Relaxed structures: La4IrO7

A uniaxial stress strained La4IrO7 along [010]. Positive strain is tensile. Indices refer to the conventional cell of the ordered crystal (C2/m). The atoms and the rest of the lattice relaxed, so that the only stress is the imposed one.

La4IrO7 (C2/m), relaxed in PBEsol (VASP):
{"group": "C2/m", "cell": {"a": 13.456, "b": 3.916, "c": 9.377, "beta": 132.81}, "sites": [["Ir", "2a", 0, 0, 0], ["La", "4i", 0.0848, 0.5, 0.3873], ["La", "4i", 0.2492, 0, 0.8396], ["O", "2b", 0, 0.5, 0], ["O", "4i", 0.0914, 0, 0.894], ["O", "4i", 0.1268, 0.5, 0.6886], ["O", "4i", 0.2047, 0, 0.5561]]}

La4IrO7 (C2/m), -1.5% uniaxial strain along [010], relaxed in r2SCAN (VASP):
{"group": "C2/m", "cell": {"a": 13.661, "b": 3.889, "c": 9.547, "beta": 133.06}, "sites": [["Ir", "2a", 0, 0, 0], ["La", "4i", 0.0842, 0.5, 0.3867], ["La", "4i", 0.2495, 0, 0.8389], ["O", "2b", 0, 0.5, 0], ["O", "4i", 0.0912, 0, 0.8948], ["O", "4i", 0.1255, 0.5, 0.6879], ["O", "4i", 0.2059, 0, 0.5582]]}

La4IrO7 (C2/m), -1.5% uniaxial strain along [010], relaxed in PBEsol (VASP):
{"group": "C2/m", "cell": {"a": 13.53, "b": 3.858, "c": 9.435, "beta": 132.91}, "sites": [["Ir", "2a", 0, 0, 0], ["La", "4i", 0.0844, 0.5, 0.3869], ["La", "4i", 0.2498, 0, 0.8399], ["O", "2b", 0, 0.5, 0], ["O", "4i", 0.0912, 0, 0.8943], ["O", "4i", 0.1254, 0.5, 0.6869], ["O", "4i", 0.2067, 0, 0.5587]]}

La4IrO7 (C2/m), -3% uniaxial strain along [010], relaxed in r2SCAN (VASP):
{"group": "C2/m", "cell": {"a": 13.739, "b": 3.829, "c": 9.609, "beta": 133.17}, "sites": [["Ir", "2a", 0, 0, 0], ["La", "4i", 0.0839, 0.5, 0.3866], ["La", "4i", 0.2498, 0.5, 0.1606], ["O", "2b", 0, 0.5, 0], ["O", "4i", 0.091, 0, 0.8952], ["O", "4i", 0.1241, 0.5, 0.6863], ["O", "4i", 0.208, 0, 0.5609]]}

La4IrO7 (C2/m), -3% uniaxial strain along [010], relaxed in PBEsol (VASP):
{"group": "C2/m", "cell": {"a": 13.604, "b": 3.799, "c": 9.494, "beta": 133.0}, "sites": [["Ir", "2a", 0, 0, 0], ["La", "4i", 0.0841, 0.5, 0.3866], ["La", "4i", 0.2496, 0.5, 0.1598], ["O", "2b", 0, 0.5, 0], ["O", "4i", 0.0909, 0, 0.8945], ["O", "4i", 0.124, 0.5, 0.6853], ["O", "4i", 0.2087, 0, 0.5614]]}

La4IrO7 (C2/m), -4.5% uniaxial strain along [010], relaxed in r2SCAN (VASP):
{"group": "C2/m", "cell": {"a": 13.816, "b": 3.77, "c": 9.67, "beta": 133.26}, "sites": [["Ir", "2a", 0, 0, 0], ["La", "4i", 0.0836, 0.5, 0.3864], ["La", "4i", 0.2491, 0.5, 0.1603], ["O", "2b", 0, 0.5, 0], ["O", "4i", 0.0906, 0, 0.8954], ["O", "4i", 0.1227, 0.5, 0.6848], ["O", "4i", 0.21, 0, 0.5637]]}

La4IrO7 (C2/m), -4.5% uniaxial strain along [010], relaxed in PBEsol (VASP):
{"group": "C2/m", "cell": {"a": 13.675, "b": 3.74, "c": 9.552, "beta": 133.04}, "sites": [["Ir", "2a", 0, 0, 0], ["La", "4i", 0.0838, 0.5, 0.3865], ["La", "4i", 0.2489, 0.5, 0.1596], ["O", "2b", 0, 0.5, 0], ["O", "4i", 0.0906, 0, 0.8947], ["O", "4i", 0.1226, 0.5, 0.6835], ["O", "4i", 0.2108, 0, 0.5642]]}

La4IrO7 (C2/m), -4.5% uniaxial strain along [010], other dimensions held, relaxed in r2SCAN (VASP):
{"group": "C2/m", "cell": {"a": 13.581, "b": 3.77, "c": 9.486, "beta": 132.93}, "sites": [["Ir", "2a", 0, 0, 0], ["La", "4i", 0.0834, 0.5, 0.3849], ["La", "4i", 0.2491, 0.5, 0.1591], ["O", "2b", 0, 0.5, 0], ["O", "4i", 0.0899, 0, 0.8921], ["O", "4i", 0.1237, 0.5, 0.6852], ["O", "4i", 0.2101, 0, 0.5632]]}

La4IrO7 (C2/m), -4.5% uniaxial strain along [010], other dimensions held, relaxed in PBEsol (VASP):
{"group": "C2/m", "cell": {"a": 13.456, "b": 3.74, "c": 9.377, "beta": 132.81}, "sites": [["Ir", "2a", 0, 0, 0], ["La", "4i", 0.0835, 0.5, 0.3848], ["La", "4i", 0.2488, 0.5, 0.1581], ["O", "2b", 0, 0.5, 0], ["O", "4i", 0.0896, 0, 0.8911], ["O", "4i", 0.1236, 0.5, 0.6843], ["O", "4i", 0.2108, 0, 0.5637]]}
